Relaxed structures: GaTaO4

Films of GaTaO4 were cut with (010) or (110) faces. Each has the bulk's composition, and bare surfaces. Indices refer to the conventional cell of the ordered crystal (Pnc2). The in-plane lattice was held at the bulk's, and all atoms relaxed.

The (010) surface of GaTaO4 (Pnc2), 11.6 Å film, relaxed in HSE06:
30
Lattice="5.5739 0 0 0 4.9357 0 0 0 24.4107" pbc="T T F"
O 4.339 0.824 6.523
O 3.254 3.357 6.536
Ta 4.432 2.318 7.523
Ga 3.087 4.762 7.724
O 3.035 1.575 8.635
O 4.509 4.028 8.714
O 0.306 1.651 8.804
O 1.653 4.043 8.764
Ga 0.002 0.053 9.911
Ta 1.805 2.49 9.883
O 1.537 0.836 10.926
O 0.277 3.298 10.956
O 4.314 0.871 11.154
O 3.026 3.287 11.159
Ga 2.748 0 12.205
Ta 4.644 2.468 12.205
O 3.026 1.648 13.251
O 4.314 4.065 13.257
O 0.277 1.637 13.455
O 1.537 4.1 13.484
Ta 1.805 2.446 14.527
Ga 0.002 4.883 14.5
O 1.653 0.892 15.647
O 0.306 3.285 15.607
O 4.509 0.908 15.697
O 3.035 3.361 15.776
Ga 3.087 0.173 16.687
Ta 4.432 2.617 16.887
O 3.254 1.579 17.875
O 4.339 4.112 17.887

The (010) surface of GaTaO4 (Pnc2), 11.6 Å film, relaxed in PBEsol:
30
Lattice="5.5651 0 0 0 4.9401 0 0 0 24.4107" pbc="T T F"
O 4.336 0.808 6.506
O 3.228 3.344 6.517
Ta 4.418 2.31 7.52
Ga 3.08 4.76 7.702
O 3.029 1.567 8.636
O 4.504 4.018 8.704
O 0.306 1.656 8.797
O 1.642 4.055 8.758
Ga 0.007 0.053 9.898
Ta 1.807 2.495 9.883
O 1.534 0.842 10.931
O 0.282 3.31 10.954
O 4.306 0.871 11.146
O 3.031 3.293 11.158
Ga 2.752 0 12.205
Ta 4.648 2.47 12.205
O 3.031 1.647 13.252
O 4.306 4.069 13.264
O 0.282 1.63 13.457
O 1.534 4.098 13.48
Ta 1.807 2.445 14.527
Ga 0.007 4.887 14.512
O 0.306 3.284 15.613
O 1.642 0.885 15.652
O 4.504 0.922 15.707
O 3.029 3.373 15.775
Ga 3.08 0.18 16.709
Ta 4.418 2.63 16.89
O 3.228 1.596 17.893
O 4.336 4.132 17.905

The (010) surface of GaTaO4 (Pnc2), 11.6 Å film, relaxed in r2SCAN:
30
Lattice="5.5756 0 0 0 4.9356 0 0 0 24.4107" pbc="T T F"
O 4.334 0.813 6.521
O 3.237 3.35 6.537
Ta 4.437 2.317 7.518
Ga 3.08 4.761 7.723
O 3.043 1.57 8.639
O 4.503 4.026 8.717
O 0.308 1.649 8.801
O 1.642 4.052 8.764
Ga 0.007 0.05 9.904
Ta 1.814 2.487 9.886
O 1.539 0.837 10.934
O 0.282 3.306 10.956
O 4.317 0.868 11.148
O 3.032 3.293 11.159
Ga 2.759 0 12.205
Ta 4.658 2.468 12.205
O 3.032 1.643 13.252
O 4.317 4.067 13.263
O 0.282 1.63 13.455
O 1.539 4.098 13.477
Ta 1.814 2.448 14.525
Ga 0.007 4.886 14.507
O 1.642 0.884 15.647
O 0.308 3.287 15.609
O 4.503 0.91 15.694
O 3.043 3.365 15.772
Ga 3.08 0.174 16.688
Ta 4.437 2.618 16.893
O 3.237 1.586 17.874
O 4.334 4.122 17.889

The (110) surface of GaTaO4 (Pnc2), 8.5 Å film, relaxed in HSE06:
30
Lattice="6.7703 0 0 0 5.5739 0 0 0 20.3913" pbc="T T F"
O 5.224 2.224 5.543
O 2.501 1.508 6.582
O 0.238 4.226 6.685
Ga 1.568 3.028 6.919
Ta 4.291 2.133 6.973
O 3.159 3.944 7.198
O 4.918 0.357 7.887
O 5.271 3.065 8.386
Ta 6.405 4.742 8.37
Ga 3.099 5.279 8.556
O 1.217 0.208 8.805
O 1.037 3.028 8.776
O 3.26 1.513 9.688
O 3.443 4.341 10.105
Ta 1.376 1.86 10.196
Ga 4.762 2.747 10.196
O 6.08 4.341 10.287
O 6.263 1.513 10.703
O 1.535 0.208 11.586
O 1.716 3.028 11.615
Ga 6.424 5.279 11.835
O 4.252 3.065 12.005
Ta 3.118 4.742 12.021
O 4.605 0.357 12.504
O 6.364 3.944 13.193
Ta 5.232 2.133 13.419
Ga 1.185 3.028 13.472
O 2.515 4.226 13.706
O 0.252 1.508 13.809
O 4.299 2.224 14.848

The (110) surface of GaTaO4 (Pnc2), 8.5 Å film, relaxed in PBEsol:
30
Lattice="6.7786 0 0 0 5.5651 0 0 0 20.3913" pbc="T T F"
O 5.228 2.233 5.546
O 2.495 1.487 6.57
O 0.237 4.221 6.671
Ga 1.563 3.011 6.919
Ta 4.288 2.122 6.984
O 3.163 3.934 7.191
O 4.926 0.356 7.874
O 5.283 3.063 8.38
Ta 6.416 4.74 8.368
Ga 3.103 5.274 8.551
O 1.221 0.217 8.803
O 1.032 3.038 8.78
O 3.266 1.506 9.684
O 3.447 4.33 10.105
Ta 1.378 1.859 10.196
Ga 4.767 2.745 10.196
O 6.087 4.33 10.286
O 6.269 1.506 10.707
O 1.535 0.217 11.588
O 1.724 3.038 11.612
Ga 6.432 5.274 11.84
O 4.252 3.063 12.012
Ta 3.119 4.74 12.023
O 4.608 0.356 12.518
O 6.371 3.934 13.2
Ta 5.247 2.122 13.407
Ga 1.193 3.011 13.472
O 2.52 4.221 13.72
O 0.261 1.487 13.821
O 4.307 2.233 14.845

The (110) surface of GaTaO4 (Pnc2), 8.5 Å film, relaxed in r2SCAN:
30
Lattice="6.7719 0 0 0 5.5756 0 0 0 20.3913" pbc="T T F"
O 5.234 2.228 5.548
O 2.496 1.498 6.585
O 0.239 4.23 6.68
Ga 1.563 3.022 6.918
Ta 4.291 2.133 6.979
O 3.156 3.946 7.192
O 4.916 0.355 7.885
O 5.276 3.065 8.386
Ta 6.408 4.749 8.372
Ga 3.1 5.285 8.549
O 1.222 0.211 8.803
O 1.041 3.034 8.775
O 3.266 1.512 9.691
O 3.442 4.34 10.098
Ta 1.377 1.864 10.196
Ga 4.763 2.749 10.196
O 6.083 4.34 10.293
O 6.259 1.512 10.701
O 1.532 0.211 11.589
O 1.713 3.034 11.617
Ga 6.426 5.285 11.842
O 4.249 3.065 12.005
Ta 3.117 4.749 12.019
O 4.61 0.355 12.506
O 6.369 3.946 13.199
Ta 5.234 2.133 13.413
Ga 1.191 3.022 13.473
O 2.515 4.23 13.711
O 0.257 1.498 13.806
O 4.291 2.228 14.843
